Cubic Cu4As6N12O from first principles

Cu4As6N12O was derived from Zn4P6N12O (I-43m) by replacing Zn by Cu, then replacing P by As.

Method
r2SCAN: meta-GGA DFT (VASP), gave the structure
PBEsol: plane-wave DFT (GPAW), relaxed for itself
MACE-MPA-0: machine-learned potential, relaxed for itself

Computing times, on virtual CPUs of a shared Intel Xeon server
Method | k-points | One run
r2SCAN (VASP) | 5×5×5 | not given
PBEsol (GPAW) | 5×5×5 | 4.6 min on 8 CPUs
HSE03 (VASP) | 3×3×3 | not given
MACE-MPA-0 | n/a | under 1 s on 1 CPU
PBEsol+DMFT (w2dynamics) | 6×6×6 | not given
One run is the wall time to compute the 23-atom cell from scratch, at fixed geometry with those k-points, plus any analysis of its bands, orbitals and charges, which differs between methods. DMFT's k-points and times are for primitive cells, which can have fewer atoms, and one run covers its bands and all the iterations of its loop.

r2SCAN tends to overstate a metal's moments. The spins were started parallel, and another order may lie lower.

Properties
Method | Formation energy (eV/atom) | Spin moment per atom (μB) | Volume per atom (Å³) | Bulk modulus (GPa)
r2SCAN | 0.459 | 0.17 | 12.83 | n/a
PBEsol | 0.550 | 0.12 | 12.83 | n/a
MACE-MPA-0 | 0.470 | n/a | 12.66 | 97

It has no band gap in r2SCAN, and the states at the Fermi level are mainly Cu d and N p. The hybrid HSE06 in the program VASP has no result, as it failed a test of convergence. Dynamical mean-field theory (PBEsol+DMFT in w2dynamics; U = 9.4 eV and J = 0.98 eV on Cu d; a static U of 2 eV on As p and 6 eV on N p and 8 eV on O p) describes the paramagnet at 600 K. Such results depend on U and J, and a gap is typically 0.6 eV off. The paramagnet is an insulator, whose states are 31% Cu d just below the gap and 88% just above. It has a gap of about 3.2 eV and unscreened d moments of up to 0.9 μB.

Stability
At 0 K, MACE-MPA-0 finds no imaginary vibration at the zone centre. In r2SCAN it is unstable against its elements.

Structure
The crystal is cubic (I-43m). Its primitive cell in POSCAR format:
Cu4As6N12O
1.0
-4.1943 4.1943 4.1943
4.1943 -4.1943 4.1943
4.1943 4.1943 -4.1943
N O As Cu
12 1 6 4
Direct
0.2626 0.7498 0.7498
0 0.5127 0.2502
0.7374 0.4873 0.4873
0 0.2502 0.5127
0.5127 0.2502 0
0.7498 0.7498 0.2626
0.2502 0.5127 0
0.4873 0.4873 0.7374
0.5127 0 0.2502
0.4873 0.7374 0.4873
0.2502 0 0.5127
0.7498 0.2626 0.7498
0 0 0
0.75 0.25 0.5
0.25 0.5 0.75
0.25 0.75 0.5
0.75 0.5 0.25
0.5 0.25 0.75
0.5 0.75 0.25
0.2806 0 0
0 0.2806 0
0.7194 0.7194 0.7194
0 0 0.2806